Relaxed structures: TiGeSi2N4O2

A uniaxial stress strained TiGeSi2N4O2 along [010]. Positive strain is tensile. Indices refer to the conventional cell of the ordered crystal (P1). The atoms and the rest of the lattice relaxed, so that the only stress is the imposed one.

TiGeSi2N4O2 (P1), -2.4% uniaxial strain along [010], relaxed in PBEsol (VASP):
10
Lattice="-2.4615 0.0588 4.8757 5.2974 0.0018 -0.0141 0.0841 5.0982 0.0618" pbc="T T T"
Ge 3.478 1.396 0.181
N 3.26 3.159 0.671
O 0.608 3.541 0.914
N 4.155 0.525 1.624
Si 4.499 3.928 1.64
Ti -1.516 1.473 3.25
N -0.859 3.273 3.259
O 2.043 1.306 3.634
N -0.524 0.589 4.587
Si -0.587 3.98 4.824

TiGeSi2N4O2 (P1), -1.2% uniaxial strain along [010], relaxed in PBEsol (VASP):
10
Lattice="-2.4851 0.0562 4.8474 5.3624 0.0012 -0.0072 0.0845 5.0882 0.0586" pbc="T T T"
Ge 3.515 1.391 0.178
N 3.296 3.156 0.672
O 0.608 3.54 0.898
N 4.202 0.523 1.62
Si 4.556 3.918 1.627
Ti -1.534 1.467 3.24
N -0.86 3.26 3.238
O 2.085 1.299 3.624
N -0.516 0.587 4.564
Si -0.587 3.969 4.803

TiGeSi2N4O2 (P1), +1.2% uniaxial strain along [010], relaxed in PBEsol (VASP):
10
Lattice="-2.5331 0.0517 4.7885 5.4928 -0.0014 0.0069 0.0843 5.0686 0.0524" pbc="T T T"
Ge 3.591 1.38 0.169
N 3.37 3.148 0.668
O 0.612 3.54 0.873
N 4.295 0.518 1.612
Si 4.668 3.896 1.6
Ti -1.571 1.455 3.22
N -0.868 3.234 3.195
O 2.168 1.285 3.599
N -0.502 0.583 4.518
Si -0.587 3.946 4.758

TiGeSi2N4O2 (P1), +2.4% uniaxial strain along [010], relaxed in PBEsol (VASP):
10
Lattice="-2.5574 0.05 4.7592 5.558 -0.0033 0.0138 0.0836 5.0591 0.0497" pbc="T T T"
Ge 3.63 1.374 0.165
N 3.407 3.144 0.665
O 0.615 3.541 0.862
N 4.34 0.515 1.608
Si 4.724 3.885 1.588
Ti -1.59 1.449 3.21
N -0.874 3.221 3.174
O 2.208 1.279 3.587
N -0.495 0.581 4.494
Si -0.588 3.935 4.736

TiGeSi2N4O2 (P1), +2.4% uniaxial strain along [010], other dimensions held, relaxed in PBEsol (VASP):
10
Lattice="-2.5692 0.0538 4.8184 5.558 0 0 0.0865 5.0785 0.0555" pbc="T T T"
Ge 3.633 1.379 0.169
N 3.401 3.152 0.67
O 0.607 3.577 0.859
N 4.316 0.513 1.623
Si 4.718 3.903 1.598
Ti -1.591 1.456 3.244
N -0.876 3.235 3.209
O 2.22 1.298 3.663
N -0.493 0.581 4.523
Si -0.602 3.954 4.782
